Relaxed structures: MgZnSe2

In MgZnSe2, one Se atom in 18 (site 2 of 6) was replaced by P, Br or I. All runs used one cell of 36 atoms, in which the atoms and the lattice relaxed.

MgZnSe2 (P3m1), relaxed in PBE (VASP):
{"group": "P3m1", "cell": {"a": 4.141, "c": 20.393}, "sites": [["Mg", "1a", 0, 0, 0.5021], ["Mg", "1b", "1/3", "2/3", 0.3294], ["Mg", "1c", "2/3", "1/3", 0.8352], ["Se", "1a", 0, 0, 0.1244], ["Se", "1a", 0, 0, 0.6298], ["Se", "1b", "1/3", "2/3", 0.4566], ["Se", "1b", "1/3", "2/3", 0.7907], ["Se", "1c", "2/3", "1/3", 0.2848], ["Se", "1c", "2/3", "1/3", 0.9628], ["Zn", "1a", 0, 0, 0.0023], ["Zn", "1b", "1/3", "2/3", 0.669], ["Zn", "1c", "2/3", "1/3", 0.1629]]}

P substituting for Se (site 2 of 6) in MgZnSe2 (P3m1), 1 in 18, spin-polarized, relaxed in PBE (VASP):
{"group": "P31m", "cell": {"a": 7.143, "c": 20.497}, "sites": [["Mg", "1a", 0, 0, 0.3306], ["Mg", "2b", "1/3", "2/3", 0.3295], ["Mg", "3c", 0, 0.3333, 0.8355], ["Mg", "3c", 0, 0.6773, 0.5031], ["P", "1a", 0, 0, 0.4528], ["Se", "1a", 0, 0, 0.7908], ["Se", "2b", "1/3", "2/3", 0.4567], ["Se", "2b", "1/3", "2/3", 0.7907], ["Se", "3c", 0, 0.3334, 0.9625], ["Se", "3c", 0, 0.3339, 0.2838], ["Se", "3c", 0, 0.6666, 0.6302], ["Se", "3c", 0, 0.6671, 0.1237], ["Zn", "1a", 0, 0, 0.6696], ["Zn", "2b", "1/3", "2/3", 0.6695], ["Zn", "3c", 0, 0.334, 0.1632], ["Zn", "3c", 0, 0.6667, 0.0025]]}

Br substituting for Se (site 2 of 6) in MgZnSe2 (P3m1), 1 in 18, relaxed in PBE (VASP):
{"group": "P31m", "cell": {"a": 7.223, "c": 20.529}, "sites": [["Br", "1a", 0, 0, 0.4568], ["Mg", "1a", 0, 0, 0.3165], ["Mg", "2b", "1/3", "2/3", 0.3268], ["Mg", "3c", 0, 0.3332, 0.8365], ["Mg", "3c", 0, 0.6441, 0.5082], ["Se", "1a", 0, 0, 0.792], ["Se", "2b", "1/3", "2/3", 0.4552], ["Se", "2b", "1/3", "2/3", 0.7923], ["Se", "3c", 0, 0.3334, 0.9632], ["Se", "3c", 0, 0.3365, 0.2835], ["Se", "3c", 0, 0.6672, 0.632], ["Se", "3c", 0, 0.6674, 0.1237], ["Zn", "1a", 0, 0, 0.6712], ["Zn", "2b", "1/3", "2/3", 0.6716], ["Zn", "3c", 0, 0.3346, 0.159], ["Zn", "3c", 0, 0.6668, 0.0011]]}

I substituting for Se (site 2 of 6) in MgZnSe2 (P3m1), 1 in 18, relaxed in PBE (VASP):
{"group": "P31m", "cell": {"a": 7.252, "c": 20.582}, "sites": [["I", "1a", 0, 0, 0.5445], ["Mg", "1a", 0, 0, 0.6919], ["Mg", "2b", "1/3", "2/3", 0.6742], ["Mg", "3c", 0, 0.3732, 0.4886], ["Mg", "3c", 0, 0.6674, 0.1628], ["Se", "1a", 0, 0, 0.2074], ["Se", "2b", "1/3", "2/3", 0.2061], ["Se", "2b", "1/3", "2/3", 0.545], ["Se", "3c", 0, 0.3317, 0.877], ["Se", "3c", 0, 0.3346, 0.3659], ["Se", "3c", 0, 0.6604, 0.7182], ["Se", "3c", 0, 0.6666, 0.0366], ["Zn", "1a", 0, 0, 0.3281], ["Zn", "2b", "1/3", "2/3", 0.3263], ["Zn", "3c", 0, 0.333, 0.9997], ["Zn", "3c", 0, 0.6637, 0.8429]]}
